Relaxed structures: ZrRhNiIn

In ZrRhNiIn, every In atom was replaced by Zn or Ga. Each began in the structure of ZrRhNiIn, and the atoms and the lattice relaxed within its symmetry.

ZrRhNiIn (F-43m), relaxed in LDA (VASP):
{"group": "F-43m", "cell": {"a": 6.303}, "sites": [["In", "4b", 0, 0, 0.5], ["Ni", "4c", 0.25, 0.25, 0.25], ["Rh", "4d", 0.25, 0.25, 0.75], ["Zr", "4a", 0, 0, 0]]}

ZrRhNiIn (F-43m), relaxed in r2SCAN-L (VASP):
{"group": "F-43m", "cell": {"a": 6.423}, "sites": [["In", "4b", 0, 0, 0.5], ["Ni", "4c", 0.25, 0.25, 0.25], ["Rh", "4d", 0.25, 0.25, 0.75], ["Zr", "4a", 0, 0, 0]]}

ZrRhNiIn (F-43m), relaxed in HSE06 (our DFT code):
{"group": "F-43m", "cell": {"a": 6.381}, "sites": [["In", "4b", 0, 0, 0.5], ["Ni", "4c", 0.25, 0.25, 0.25], ["Rh", "4d", 0.25, 0.25, 0.75], ["Zr", "4a", 0, 0, 0]]}

ZrRhNiZn (F-43m), unstable to distortion according to a learned potential, relaxed in PBEsol (our DFT code):
{"group": "F-43m", "cell": {"a": 6.142}, "sites": [["Ni", "4c", 0.25, 0.25, 0.25], ["Rh", "4d", 0.25, 0.25, 0.75], ["Zn", "4b", 0, 0, 0.5], ["Zr", "4a", 0, 0, 0]]}

ZrRhNiZn (F-43m), unstable to distortion according to a learned potential, relaxed in LDA (VASP):
{"group": "F-43m", "cell": {"a": 6.093}, "sites": [["Ni", "4c", 0.25, 0.25, 0.25], ["Rh", "4d", 0.25, 0.25, 0.75], ["Zn", "4b", 0, 0, 0.5], ["Zr", "4a", 0, 0, 0]]}

ZrRhNiZn (F-43m), unstable to distortion according to a learned potential, relaxed in r2SCAN-L (VASP):
{"group": "F-43m", "cell": {"a": 6.211}, "sites": [["Ni", "4c", 0.25, 0.25, 0.25], ["Rh", "4d", 0.25, 0.25, 0.75], ["Zn", "4b", 0, 0, 0.5], ["Zr", "4a", 0, 0, 0]]}

ZrRhNiZn (F-43m), unstable to distortion according to a learned potential, relaxed in r2SCAN+rVV10 (our DFT code):
{"group": "F-43m", "cell": {"a": 6.156}, "sites": [["Ni", "4c", 0.25, 0.25, 0.25], ["Rh", "4d", 0.25, 0.25, 0.75], ["Zn", "4b", 0, 0, 0.5], ["Zr", "4a", 0, 0, 0]]}

ZrRhNiZn (F-43m), unstable to distortion according to a learned potential, relaxed in HSE06 (our DFT code):
{"group": "F-43m", "cell": {"a": 6.181}, "sites": [["Ni", "4c", 0.25, 0.25, 0.25], ["Rh", "4d", 0.25, 0.25, 0.75], ["Zn", "4b", 0, 0, 0.5], ["Zr", "4a", 0, 0, 0]]}

ZrRhNiGa (F-43m), unstable to distortion according to a learned potential, relaxed in PBEsol (our DFT code):
{"group": "F-43m", "cell": {"a": 6.167}, "sites": [["Ga", "4b", 0, 0, 0.5], ["Ni", "4c", 0.25, 0.25, 0.25], ["Rh", "4d", 0.25, 0.25, 0.75], ["Zr", "4a", 0, 0, 0]]}

ZrRhNiGa (F-43m), unstable to distortion according to a learned potential, relaxed in LDA (VASP):
{"group": "F-43m", "cell": {"a": 6.119}, "sites": [["Ga", "4b", 0, 0, 0.5], ["Ni", "4c", 0.25, 0.25, 0.25], ["Rh", "4d", 0.25, 0.25, 0.75], ["Zr", "4a", 0, 0, 0]]}

ZrRhNiGa (F-43m), unstable to distortion according to a learned potential, relaxed in r2SCAN-L (VASP):
{"group": "F-43m", "cell": {"a": 6.223}, "sites": [["Ga", "4b", 0, 0, 0.5], ["Ni", "4c", 0.25, 0.25, 0.25], ["Rh", "4d", 0.25, 0.25, 0.75], ["Zr", "4a", 0, 0, 0]]}

ZrRhNiGa (F-43m), unstable to distortion according to a learned potential, relaxed in r2SCAN+rVV10 (our DFT code):
{"group": "F-43m", "cell": {"a": 6.18}, "sites": [["Ga", "4b", 0, 0, 0.5], ["Ni", "4c", 0.25, 0.25, 0.25], ["Rh", "4d", 0.25, 0.25, 0.75], ["Zr", "4a", 0, 0, 0]]}

ZrRhNiGa (F-43m), unstable to distortion according to a learned potential, relaxed in HSE06 (our DFT code):
{"group": "F-43m", "cell": {"a": 6.194}, "sites": [["Ga", "4b", 0, 0, 0.5], ["Ni", "4c", 0.25, 0.25, 0.25], ["Rh", "4d", 0.25, 0.25, 0.75], ["Zr", "4a", 0, 0, 0]]}
